Relaxed structures: AgCu4Al5

A uniaxial stress strained AgCu4Al5 along [010]. Positive strain is tensile. Indices refer to the conventional cell of the ordered crystal (C2/m). The atoms and the rest of the lattice relaxed, so that the only stress is the imposed one.

AgCu4Al5 (C2/m), relaxed in r2SCAN (VASP):
{"group": "C2/m", "cell": {"a": 12.254, "b": 4.062, "c": 7.041, "beta": 124.38}, "sites": [["Ag", "2a", 0, 0, 0], ["Al", "2d", 0, 0.5, 0.5], ["Al", "4i", 0.1432, 0.5, 0.0041], ["Al", "4i", 0.1612, 0, 0.4704], ["Cu", "4i", 0.1011, 0, 0.752], ["Cu", "4i", 0.2372, 0.5, 0.7475]]}

AgCu4Al5 (C2/m), relaxed in PBE+D3(BJ) (CP2K):
{"group": "C2/m", "cell": {"a": 12.27, "b": 4.072, "c": 6.989, "beta": 124.7}, "sites": [["Ag", "2a", 0, 0, 0], ["Al", "2d", 0, 0.5, 0.5], ["Al", "4i", 0.1379, 0.5, 0.2717], ["Al", "4i", 0.1618, 0, 0.8534], ["Cu", "4i", 0.1031, 0, 0.4514], ["Cu", "4i", 0.2371, 0.5, 0.724]]}

AgCu4Al5 (C2/m), +1.2% uniaxial strain along [010], relaxed in r2SCAN (VASP):
{"group": "C2/m", "cell": {"a": 12.244, "b": 4.11, "c": 7.008, "beta": 124.55}, "sites": [["Ag", "2a", 0, 0, 0], ["Al", "2d", 0, 0.5, 0.5], ["Al", "4i", 0.1413, 0.5, 0.004], ["Al", "4i", 0.1622, 0, 0.4721], ["Cu", "4i", 0.1015, 0, 0.7527], ["Cu", "4i", 0.2375, 0.5, 0.7494]]}

AgCu4Al5 (C2/m), +1.2% uniaxial strain along [010], relaxed in PBE (VASP):
{"group": "C2/m", "cell": {"a": 12.385, "b": 4.154, "c": 7.074, "beta": 124.63}, "sites": [["Ag", "2a", 0, 0, 0], ["Al", "2d", 0, 0.5, 0.5], ["Al", "4i", 0.1387, 0.5, 0.0041], ["Al", "4i", 0.1618, 0, 0.4707], ["Cu", "4i", 0.103, 0, 0.7546], ["Cu", "4i", 0.2373, 0.5, 0.7498]]}

AgCu4Al5 (C2/m), +1.2% uniaxial strain along [010], relaxed in PBE+D3(BJ) (CP2K):
{"group": "C2/m", "cell": {"a": 12.194, "b": 4.121, "c": 6.957, "beta": 124.44}, "sites": [["Ag", "2a", 0, 0, 0], ["Al", "2d", 0, 0.5, 0.5], ["Al", "4i", 0.1358, 0.5, 0.2679], ["Al", "4i", 0.163, 0, 0.854], ["Cu", "4i", 0.1037, 0, 0.4519], ["Cu", "4i", 0.2376, 0.5, 0.7226]]}

AgCu4Al5 (C2/m), +2.4% uniaxial strain along [010], relaxed in r2SCAN (VASP):
{"group": "C2/m", "cell": {"a": 12.23, "b": 4.159, "c": 6.98, "beta": 124.69}, "sites": [["Ag", "2a", 0, 0, 0], ["Al", "2d", 0, 0.5, 0.5], ["Al", "4i", 0.1394, 0.5, 0.0039], ["Al", "4i", 0.163, 0, 0.4734], ["Cu", "4i", 0.1021, 0, 0.7539], ["Cu", "4i", 0.2377, 0.5, 0.751]]}

AgCu4Al5 (C2/m), +2.4% uniaxial strain along [010], relaxed in PBE (VASP):
{"group": "C2/m", "cell": {"a": 12.355, "b": 4.204, "c": 7.044, "beta": 124.67}, "sites": [["Ag", "2a", 0, 0, 0], ["Al", "2d", 0, 0.5, 0.5], ["Al", "4i", 0.1367, 0.5, 0.2696], ["Al", "4i", 0.1628, 0, 0.8535], ["Cu", "4i", 0.1035, 0, 0.4516], ["Cu", "4i", 0.2375, 0.5, 0.7236]]}

AgCu4Al5 (C2/m), +2.4% uniaxial strain along [010], relaxed in PBE+D3(BJ) (CP2K):
{"group": "C2/m", "cell": {"a": 12.137, "b": 4.17, "c": 6.933, "beta": 124.3}, "sites": [["Ag", "2a", 0, 0, 0], ["Al", "2d", 0, 0.5, 0.5], ["Al", "4i", 0.1341, 0.5, 0.2648], ["Al", "4i", 0.1639, 0, 0.8544], ["Cu", "4i", 0.1041, 0, 0.4523], ["Cu", "4i", 0.2378, 0.5, 0.7218]]}

AgCu4Al5 (C2/m), +3.6% uniaxial strain along [010], relaxed in r2SCAN (VASP):
{"group": "C2/m", "cell": {"a": 12.193, "b": 4.208, "c": 6.955, "beta": 124.68}, "sites": [["Ag", "2a", 0, 0, 0], ["Al", "2d", 0, 0.5, 0.5], ["Al", "4i", 0.1373, 0.5, 0.2709], ["Al", "4i", 0.1637, 0, 0.8531], ["Cu", "4i", 0.1028, 0, 0.4507], ["Cu", "4i", 0.2378, 0.5, 0.7231]]}

AgCu4Al5 (C2/m), +3.6% uniaxial strain along [010], relaxed in PBE (VASP):
{"group": "C2/m", "cell": {"a": 12.302, "b": 4.253, "c": 7.021, "beta": 124.58}, "sites": [["Ag", "2a", 0, 0, 0], ["Al", "2d", 0, 0.5, 0.5], ["Al", "4i", 0.135, 0.5, 0.2664], ["Al", "4i", 0.1637, 0, 0.8539], ["Cu", "4i", 0.1039, 0, 0.4519], ["Cu", "4i", 0.2377, 0.5, 0.7223]]}

AgCu4Al5 (C2/m), +3.6% uniaxial strain along [010], relaxed in PBE+D3(BJ) (CP2K):
{"group": "C2/m", "cell": {"a": 12.094, "b": 4.219, "c": 6.914, "beta": 124.24}, "sites": [["Ag", "2a", 0, 0, 0], ["Al", "2d", 0, 0.5, 0.5], ["Al", "4i", 0.1327, 0.5, 0.2624], ["Al", "4i", 0.165, 0, 0.855], ["Cu", "4i", 0.1041, 0, 0.4527], ["Cu", "4i", 0.238, 0.5, 0.7209]]}

AgCu4Al5 (C2/m), +3.6% uniaxial strain along [010], other dimensions held, relaxed in r2SCAN (VASP):
{"group": "C2/m", "cell": {"a": 12.257, "b": 4.208, "c": 7.041, "beta": 124.39}, "sites": [["Ag", "2a", 0, 0, 0], ["Al", "2d", 0, 0.5, 0.5], ["Al", "4i", 0.1403, 0.5, 0.0037], ["Al", "4i", 0.1632, 0, 0.4739], ["Cu", "4i", 0.1016, 0, 0.7528], ["Cu", "4i", 0.2376, 0.5, 0.7503]]}

AgCu4Al5 (C2/m), +3.6% uniaxial strain along [010], other dimensions held, relaxed in PBE (VASP):
{"group": "C2/m", "cell": {"a": 12.395, "b": 4.253, "c": 7.109, "beta": 124.44}, "sites": [["Ag", "2a", 0, 0, 0], ["Al", "2d", 0, 0.5, 0.5], ["Al", "4i", 0.1376, 0.5, 0.0037], ["Al", "4i", 0.1629, 0, 0.4726], ["Cu", "4i", 0.103, 0, 0.7544], ["Cu", "4i", 0.2374, 0.5, 0.751]]}

AgCu4Al5 (C2/m), +3.6% uniaxial strain along [010], other dimensions held, relaxed in PBE+D3(BJ) (CP2K):
{"group": "C2/m", "cell": {"a": 12.268, "b": 4.219, "c": 6.989, "beta": 124.69}, "sites": [["Ag", "2a", 0, 0, 0], ["Al", "2d", 0, 0.5, 0.5], ["Al", "4i", 0.1344, 0.5, 0.2655], ["Al", "4i", 0.1641, 0, 0.8543], ["Cu", "4i", 0.1039, 0, 0.4525], ["Cu", "4i", 0.2378, 0.5, 0.7218]]}
